Crystal record: CrPt2Ni2 (C2/m)

This crystal was modelled from WPt2Ni2 (C2/m) by replacing W by Cr.

How was it computed?
Our DFT code relaxed the cell in r2SCAN, with our DFT code's soft PAW datasets, plane waves to 500 eV, Gaussian smearing of 0.1 eV. That geometry also served for PBEsol+SOC (VASP). A copy was also relaxed with PBEsol (our DFT code).

Computing times, on virtual CPUs of a shared AMD EPYC server
Method | k-points | One run
r2SCAN (our DFT code) | 12×12×9 | 2 min on 2 CPUs
PBEsol (our DFT code) | 12×12×9 | 2.7 min on 1 CPU
PBEsol+SOC (VASP) | 12×12×9 | not given
r2SCAN (our DFT code, second run) | 12×12×9 | 1.7 min on 2 CPUs
PBEsol+DMFT (w2dynamics) | 10×10×10 | not given
One run is the wall time to compute the 5-atom cell from scratch, at fixed geometry with those k-points, plus any analysis of its bands, orbitals and charges, which differs between methods. DMFT's k-points and times are for primitive cells, which can have fewer atoms, and one run covers its bands and all the iterations of its loop.

r2SCAN tends to overstate a metal's moments. The density of states is a broadened average over interpolated bands, and can be 20% or more from the value at the Fermi level itself. Bulk CrPt2Ni2 was computed with parallel spins. At its relaxed geometry under PBEsol, the lower of two antiparallel starts ends about 35 meV per magnetic atom lower, so the moment, gap and stability given are not the ground state's. That test may not hold for r2SCAN, which finds much larger moments.

Where are the atoms?
The crystal is monoclinic, C2/m (No. 12), with a = 8.247 Å, b = 3.782 Å, c = 5.859 Å, β = 133.9°. Its sites are Ni 4i (0.193, 0, 0.586); Cr 2a (0, 0, 0); Pt 4i (0.406, 0, 0.202).

What does the calculation predict?
Property | r2SCAN | PBEsol | PBEsol+SOC
Formation energy (eV/atom) | −0.131 | −0.129 | n/a
Spin moment per atom (μB) | 0.93 | 0.07 | 0.21
Volume per atom (Å³) | 13.17 | 12.46 | n/a
Bulk modulus (GPa) | n/a | 246 | n/a
Density of states at E_F (states/eV per atom) | 1.13 | 1.15 | 1.48
Shear modulus (GPa) | n/a | 115 | n/a

It has no band gap in r2SCAN, and the states at the Fermi level are mainly Ni d, Pt d and Cr d. The machine-learned potential SevenNet-0 disagrees on the shear modulus, giving 50 GPa. Dynamical mean-field theory (PBEsol+DMFT in w2dynamics; U = 4.5 eV and J = 0.7 eV on Cr d; U = 8.5 eV and J = 0.93 eV on Ni d) describes the paramagnet at 600 K. Such results depend on U and J. The paramagnet is a bad metal, in which d electrons of Cr scatter too strongly to form quasiparticles, so it has no mass enhancement. It has unscreened d moments of up to 3.1 μB.

What is known of its stability?
At 0 K, r2SCAN finds no imaginary vibration at the zone centre.